Computed properties of Hf2NbAu (P4/mmm)

This crystal was derived from Zr2NbAu (P4/mmm) by replacing Zr by Hf.

How was it computed?
Structure relaxed by r2SCAN in our DFT code. Relaxed separately: the hybrid HSE06 (our DFT code) and PBEsol (our DFT code).

Computing times, on virtual CPUs of a shared AMD EPYC server
Method | k-points | One run
r2SCAN (our DFT code) | 11×11×6 | 41 s on 1 CPU
r2SCAN (VASP) | 11×11×6 | not given
PBEsol (our DFT code) | 11×11×6 | 22 s on 1 CPU
r2SCAN+SOC (our DFT code) | 11×11×6 | 85 s on 1 CPU
TM (VASP) | 11×11×6 | not given
HSE06 (our DFT code) | 9×9×5 | 47 s on 4 CPUs
RPA@r2SCAN (VASP) | n/a | not given
One run is the wall time to compute the 4-atom cell from scratch, at fixed geometry with those k-points, plus any analysis of its bands, orbitals and charges, which differs between methods. The RPA's time for a cell covers about twenty starts of its program, on the primitive cell and several k-meshes, which count as one run.

HSE06 tends to make a metal's bands too wide and its moments too large, so a GGA is often nearer to measurement. The density of states is a broadened average over interpolated bands, and can be 20% or more from the value at the Fermi level itself.

Where are the atoms?
data_Hf2NbAu
_symmetry_space_group_name_H-M 'P4/mmm'
_symmetry_Int_Tables_number 123
_cell_length_a 3.406
_cell_length_b 3.406
_cell_length_c 6.719
_cell_angle_alpha 90
_cell_angle_beta 90
_cell_angle_gamma 90
loop_
_atom_site_label
_atom_site_fract_x
_atom_site_fract_y
_atom_site_fract_z
Hf1 0 0 0.245
Nb1 0.5 0.5 0
Au1 0.5 0.5 0.5

What is known of its stability?
At 0 K, r2SCAN finds no imaginary vibration at the zone centre. The RPA's numerical error is about 5 meV per atom in a crystal with a clear gap and 15 in one without, or at times three times that, so it doesn't resolve smaller differences. In RPA@r2SCAN (VASP), at the r2SCAN geometry, this crystal's formation energy from the elements is −0.245 eV/atom.

What does the calculation predict?
Formation energy (eV/atom): r2SCAN gives −0.289, HSE06 gives −0.244, PBEsol gives −0.295
Volume per atom (Å³): r2SCAN gives 19.48, HSE06 gives 19.69, PBEsol gives 18.98
Bulk modulus (GPa): PBEsol gives 148
Density of states at E_F (states/eV per atom): r2SCAN gives 0.88, HSE06 gives 0.80, PBEsol gives 0.92
Shear modulus (GPa): PBEsol gives 38
Highest phonon at Γ (cm⁻¹): r2SCAN gives 195, HSE06 gives 201, PBEsol gives 191

It has no band gap in r2SCAN, and the states at the Fermi level are mainly Hf d and Nb d. It has none in HSE06 either.